Pb3ZnV2O9 (P-3m1)

The starting structure is that of Sr3ZnTa2O9 (P-3m1), with Ta replaced by V, and Sr replaced by Pb.

VASP relaxed the atoms and the lattice in PBE+U, with PBE PAW potentials (O, V_pv, Zn, Pb_d), a 520 eV cutoff, Gaussian smearing of 0.05 eV, U = 3.25 eV on V d and 5×5×3 k-points along the computed cell's own vectors. r2SCAN was run once at that geometry, with no U, from the same starting spins. The spins are collinear and spin–orbit coupling is left out, so no moment has an orbital part. An atom's moment is the part within a sphere round it, so the atoms' moments needn't add up to the cell's.

Computing times, on virtual CPUs of a shared Intel Xeon server
Method | k-points | Work | Runs | Total CPU time
PBE+U (VASP) | 5×5×3 | 1 cell of 15 atoms, relaxed | 3 | 17 min
r2SCAN (VASP) | 5×5×3 | 1 cell of 15 atoms, fixed geometry | 1 | 18 min
A total includes any relaxation, mostly from another method's geometry, and further runs for band edges, spin states, other properties or references, whose cells and meshes can differ.

A machine-learned potential finds that the relaxed structure, once disturbed, distorts and gains about 45 meV per atom or more. The PBE+U formation energy is against the pure elements, each relaxed by the same method but with no U on V. It includes the fitted corrections of Wang et al. (2021) that the Materials Project uses: −0.687 eV for each O and −1.700 eV for each V. In a test on known compounds, such values lay typically 0.05 eV per atom from measured enthalpies, and over 0.18 in one case of ten. It doesn't show whether the crystal is stable against other compounds.

The crystal is trigonal (P-3m1). Its 15-atom cell in JSON:
{"lattice_angstrom": [[5.6126, 0.0, 0.0], [-2.8063, 4.8607, 0.0], [0.0, 0.0, 7.0012]], "species": ["O", "O", "O", "O", "O", "O", "O", "O", "O", "V", "V", "Zn", "Pb", "Pb", "Pb"], "fractional": [[0.5, 0.0, 0.0], [0.5, 0.5, 0.0], [0.0, 0.5, 0.0], [0.8275, 0.6549, 0.6832], [0.8275, 0.1725, 0.6832], [0.3451, 0.1725, 0.6832], [0.1725, 0.3451, 0.3168], [0.1725, 0.8275, 0.3168], [0.6549, 0.8275, 0.3168], [0.6667, 0.3333, 0.8061], [0.3333, 0.6667, 0.1939], [0.0, 0.0, 0.5], [0.0, 0.0, 0.0], [0.6667, 0.3333, 0.2784], [0.3333, 0.6667, 0.7216]]}

Spin moments in μB, in the same order of atoms:
PBE+U: 0.00 0.00 0.00 0.00 0.00 0.00 0.00 0.00 0.00 0.00 0.00 0.00 0.00 0.00 0.00
r2SCAN: 0.00 0.00 0.00 0.00 0.00 0.00 0.00 0.00 0.00 0.00 0.00 0.00 0.00 0.00 0.00

Net spin moment of the 15-atom cell: PBE+U gives 0.00 μB, r2SCAN gives 0.00 μB
Formation energy: PBE+U gives −1.901 eV/atom
Volume: PBE+U gives 12.73 Å³ per atom

In PBE+U the state given has no atom with a moment of 0.1 μB or more, and a gap at the computed k-points. Its spins started with sizes of 3 μB on V. The crystal was first relaxed from a start with parallel spins, and one other pattern of signs was then tried at that geometry. That ended with much the same moments as the first. An order that wasn't tried may lie lower. The relaxation kept the symmetry of the atoms and their starting spins. Any distortions of under 0.02 Å were then averaged out.